Er2Fe17C (C2/m)

The starting structure is Materials Project mp-1225238.

VASP relaxed the atoms and the lattice in PBE, with PBE PAW potentials (C, Fe_pv, Er_3), a 520 eV cutoff, Gaussian smearing of 0.1 eV and 4×4×4 k-points along the computed cell's own vectors. The spins are collinear and spin–orbit coupling is left out, so no moment has an orbital part. An atom's moment is the part within a sphere round it, so the atoms' moments needn't add up to the cell's. In a test, such moments on V to Ni lay typically 0.2 to 0.4 μB from measured ordered moments.

Computing times, on virtual CPUs of a shared Intel Xeon server
Method | k-points | Work | Runs | Total CPU time
PBE (VASP) | 4×4×4 | 1 cell of 20 atoms, relaxed | 2 | 2.4 h
A total includes any relaxation, mostly from another method's geometry, and further runs for band edges, spin states, other properties or references, whose cells and meshes can differ.

The 4f electrons of Er are frozen in the core, as in Er³⁺, so no computed moment includes theirs. By Hund's rules the free ion has 9 μB, from spin and orbit together, and a crystal's field can lower that. The PBE formation energy is against the pure elements, each relaxed by the same method, and has no fitted corrections. In a test on known compounds, such values lay typically 0.05 eV per atom from measured enthalpies, and over 0.18 in one case of ten. It doesn't show whether the crystal is stable against other compounds.

The crystal is monoclinic (C2/m). Its 20-atom cell in POSCAR format:
Er2Fe17C
1.0
4.7887 -4.2792 -0.009
4.7887 4.2792 -0.009
-1.029 0 6.2917
C Fe Er
1 17 2
Direct
0.5 0.5 0
0.9032 0.9032 0.0969
0.0968 0.0968 0.9031
0.344 0.344 0.152
0.8481 0.3431 0.6553
0.3431 0.8481 0.6553
0.656 0.656 0.848
0.1519 0.6569 0.3447
0.6569 0.1519 0.3447
0.7144 0.2856 0
0.9999 0.7066 0.7056
0.2934 0.0001 0.2944
0.0001 0.2934 0.2944
0.7066 0.9999 0.7056
0.2856 0.7144 0
0 0 0.5
0.5 0 0
0 0.5 0
0.6612 0.6612 0.3482
0.3388 0.3388 0.6518

Spin moments in μB, without the 4f electrons of Er, in the same order of atoms:
PBE: −0.14 2.63 2.63 1.95 2.44 2.44 1.95 2.44 2.44 1.66 2.42 2.42 2.42 2.42 1.66 2.17 2.30 2.30 −0.44 −0.44

Net spin moment of the 20-atom cell, without the 4f electrons of Er: PBE gives 37.09 μB
Formation energy: PBE gives −0.046 eV/atom
Volume: PBE gives 12.89 Å³ per atom

In PBE the state given has antiparallel spins that don't cancel, and no gap or one of under 0.1 eV. Its spins started with sizes of 3 μB on Fe. The crystal was relaxed from a start with parallel spins. No other order was tried, so the true one is left open. The relaxation kept the symmetry of the atoms and their starting spins. Any distortions of under 0.02 Å were then averaged out.